Crystal record: MnGeSe4 (C2/m)

This crystal was derived from MnGeS4 (C2/m) by replacing S by Se.

How was it computed?
r2SCAN+rVV10: meta-GGA DFT (our DFT code), gave the structure
HSE06: hybrid DFT (our DFT code), at the r2SCAN+rVV10 geometry
rVV10: plane-wave DFT (our DFT code), relaxed for itself

Computing times, on virtual CPUs of a shared AMD EPYC server
Method | k-points | One run
r2SCAN+rVV10 (our DFT code) | 11×7×11 | 2.6 min on 2 CPUs
rVV10 (our DFT code) | 11×7×11 | 1.9 min on 2 CPUs
MS0 (VASP) | 11×7×11 | not given
r2SCAN (our DFT code) | 11×7×11 | 2.1 min on 2 CPUs
HSE06 (our DFT code) | 10×7×10 | 77 s on 16 CPUs
PBEsol+DMFT (w2dynamics) | 10×6×10 | not given
One run is the wall time to compute the 6-atom cell from scratch, at fixed geometry with those k-points, plus any analysis of its bands, orbitals and charges, which differs between methods. DMFT's k-points and times are for primitive cells, which can have fewer atoms, and one run covers its bands and all the iterations of its loop.

r2SCAN+rVV10 tends to overstate a metal's moments. The formation energy's elemental references include antiferromagnetic fcc Mn. HSE06 tends to make a metal's bands too wide and its moments too large, so a GGA is often nearer to measurement. Bulk MnGeSe4 was computed with parallel spins. At its relaxed geometry under rVV10, the lower of two antiparallel starts ends about 20 meV per magnetic atom higher, and no other order was tried.

What does the calculation predict?
Property | Method and value
Formation energy (eV/atom) | r2SCAN+rVV10 gives −0.439, rVV10 gives −0.280
Spin moment per atom (μB) | r2SCAN+rVV10 gives 0.47, HSE06 gives 0.48, rVV10 gives 0.42
Volume per atom (Å³) | r2SCAN+rVV10 gives 21.86, rVV10 gives 22.03
Bulk modulus (GPa) | r2SCAN+rVV10 gives 37, rVV10 gives 43

It has no band gap in r2SCAN+rVV10, and the states at the Fermi level are mainly Se p. It has none in HSE06 either. Dynamical mean-field theory (PBEsol+DMFT in w2dynamics; U = 6.8 eV and J = 0.76 eV on Mn d; a static U of 3 eV on Se p) describes the paramagnet at 600 K. Such results depend on U and J, and some true Mott insulators stay metals. The paramagnet is a metal whose carriers scatter off the localised d electrons of Mn, so no mass enhancement is given. It has unscreened d moments of up to 3.4 μB.

What is known of its stability?
At 0 K, rVV10 finds no imaginary vibration at the zone centre.

Where are the atoms?
The crystal is monoclinic (C2/m). Its primitive cell in extended XYZ format, in Å:
6
Lattice="0 3.5749 0 -2.525 0 5.7164 6.5978 -1.7875 -0.4041" pbc="T T T"
Se 0.5 0 2.433
Se 3.573 1.787 2.879
Se 4.904 0 -0.058
Se -0.831 1.787 5.371
Mn 0 0 0
Ge -1.263 1.787 2.858